Computed properties of Ag3Bi2SbSe6 (P-3m1)

This crystal was built from Ag3Bi2SbS6 (P3m1; itself made from AgBiS2 by substitution) by replacing S by Se.

The geometry is from r2SCAN (VASP, 520 eV cutoff) under symmetry constraints. Values from PBE (VASP) and the machine-learned potential SevenNet-l3i5 follow a separate relaxation.

Computing times, on virtual CPUs of a shared server
Method | k-points | One run
r2SCAN (VASP) | 7×7×1 | 4.6 min on 2 CPUs
PBE (VASP) | 7×7×1 | 2.5 min on 1 CPU
SevenNet-l3i5 | n/a | under 1 s on 1 CPU
One run is the wall time to compute the 12-atom cell from scratch, at fixed geometry with those k-points, plus any analysis of its bands, orbitals and charges, which differs between methods.

A machine-learned potential finds that this structure, once disturbed, distorts and gains at least 13 meV per atom. Spin-orbit coupling is left out of the properties listed below, though the crystal holds Bi.

The crystal is trigonal (P-3m1). Its primitive cell in fractional coordinates:
a, b, c = 4.147, 4.147, 19.697 Å; α, β, γ = 90°, 90°, 120°
Se 0.6667 0.3333 0.5867
Se 0 0 0.7467
Se 0.3333 0.6667 0.9234
Se 0 0 0.2503
Se 0.6667 0.3333 0.083
Se 0.3333 0.6667 0.41
Ag 0.3333 0.6667 0.6667
Ag 0.6667 0.3333 0.3297
Ag 0 0 0.0036
Sb 0.3333 0.6667 0.1667
Bi 0.6667 0.3333 0.835
Bi 0 0 0.4984

Ag has 6 Se at 2.86 to 2.87 Å; Bi has 6 Se at 2.96 Å; Sb has 6 Se at 2.91 Å.

Band gap (eV): r2SCAN gives 0.23, PBE gives 0.00
Formation energy (eV/atom): r2SCAN gives −0.285, PBE gives −0.239, SevenNet-l3i5 gives −0.241
Volume per atom (Å³): r2SCAN gives 24.45, PBE gives 24.85, SevenNet-l3i5 gives 24.98
Bulk modulus (GPa): SevenNet-l3i5 gives 56

At 0 K, SevenNet-l3i5 finds it unstable, with imaginary vibration at the zone centre (down to 42i cm⁻¹).